Relaxed structures: SrSnO3

In SrSnO3, one O atom in 24 (3-fold site) was replaced by N or Cl. All runs used one cell of 40 atoms, in which the atoms and the lattice relaxed.

N substituting for O (3-fold site) in SrSnO3 (Imma), 1 in 24, spin-polarized, relaxed in r2SCAN:
{"group": "Fmm2", "cell": {"a": 11.478, "b": 16.153, "c": 11.533}, "sites": [["N", "4a", 0, 0, 0.1649], ["O", "4a", 0, 0, 0.6605], ["O", "8b", 0.25, 0.25, 0.4114], ["O", "8c", 0, 0.2498, 0.5878], ["O", "8d", 0.2478, 0, 0.3379], ["O", "16e", 0.1248, 0.1055, 0.5004], ["O", "16e", 0.1249, 0.1444, 0.7497], ["O", "16e", 0.1259, 0.1472, 0.2497], ["O", "16e", 0.1263, 0.1053, 0.9995], ["Sn", "8c", 0, 0.1254, 0.6254], ["Sn", "8c", 0, 0.1264, 0.1246], ["Sn", "16e", 0.2495, 0.1252, 0.3745], ["Sr", "4a", 0, 0, 0.3856], ["Sr", "4a", 0, 0, 0.8809], ["Sr", "8b", 0.25, 0.25, 0.1281], ["Sr", "8c", 0, 0.2496, 0.8709], ["Sr", "8d", 0.245, 0, 0.6204]]}

N substituting for O (3-fold site) in SrSnO3 (Imma), 1 in 24, spin-polarized, relaxed in PBE:
{"group": "Fmm2", "cell": {"a": 11.618, "b": 16.331, "c": 11.668}, "sites": [["N", "4a", 0, 0, 0.1696], ["O", "4a", 0, 0, 0.6641], ["O", "8b", 0.25, 0.25, 0.4151], ["O", "8c", 0, 0.2497, 0.0841], ["O", "8d", 0.2473, 0, 0.334], ["O", "16e", 0.1247, 0.1033, 0.5005], ["O", "16e", 0.1249, 0.147, 0.7497], ["O", "16e", 0.1259, 0.1495, 0.2497], ["O", "16e", 0.1264, 0.1025, 0.9993], ["Sn", "8c", 0, 0.1257, 0.6255], ["Sn", "8c", 0, 0.1259, 0.1246], ["Sn", "16e", 0.2495, 0.1252, 0.3744], ["Sr", "4a", 0, 0, 0.3872], ["Sr", "4a", 0, 0, 0.8817], ["Sr", "8b", 0.25, 0.25, 0.1293], ["Sr", "8c", 0, 0.2497, 0.8697], ["Sr", "8d", 0.2446, 0, 0.6191]]}

Cl substituting for O (3-fold site) in SrSnO3 (Imma), 1 in 24, relaxed in r2SCAN:
{"group": "Fmm2", "cell": {"a": 11.483, "b": 16.722, "c": 11.575}, "sites": [["Cl", "4a", 0, 0, 0.1709], ["O", "4a", 0, 0, 0.6586], ["O", "8b", 0.25, 0.25, 0.4117], ["O", "8c", 0, 0.2417, 0.5808], ["O", "8d", 0.2497, 0, 0.3396], ["O", "16e", 0.1239, 0.107, 0.0004], ["O", "16e", 0.1247, 0.1522, 0.2477], ["O", "16e", 0.1252, 0.1447, 0.7495], ["O", "16e", 0.1263, 0.1032, 0.5019], ["Sn", "8c", 0, 0.1232, 0.6269], ["Sn", "8c", 0, 0.1429, 0.1193], ["Sn", "16e", 0.249, 0.1259, 0.3744], ["Sr", "4a", 0, 0, 0.4071], ["Sr", "4a", 0, 0, 0.8808], ["Sr", "8b", 0.25, 0.25, 0.129], ["Sr", "8c", 0, 0.2487, 0.8666], ["Sr", "8d", 0.2436, 0, 0.6196]]}

Cl substituting for O (3-fold site) in SrSnO3 (Imma), 1 in 24, relaxed in PBE:
{"group": "Fmm2", "cell": {"a": 11.616, "b": 16.933, "c": 11.697}, "sites": [["Cl", "4a", 0, 0, 0.1744], ["O", "4a", 0, 0, 0.6617], ["O", "8b", 0.25, 0.25, 0.4149], ["O", "8c", 0, 0.2418, 0.5774], ["O", "8d", 0.2489, 0, 0.8363], ["O", "16e", 0.1236, 0.1044, 0.0007], ["O", "16e", 0.1247, 0.154, 0.2473], ["O", "16e", 0.1251, 0.1475, 0.7495], ["O", "16e", 0.1266, 0.1011, 0.5021], ["Sn", "8c", 0, 0.1234, 0.6272], ["Sn", "8c", 0, 0.143, 0.1186], ["Sn", "16e", 0.2493, 0.1259, 0.3745], ["Sr", "4a", 0, 0, 0.409], ["Sr", "4a", 0, 0, 0.8821], ["Sr", "8b", 0.25, 0.25, 0.1304], ["Sr", "8c", 0, 0.2492, 0.8651], ["Sr", "8d", 0.2444, 0, 0.6185]]}
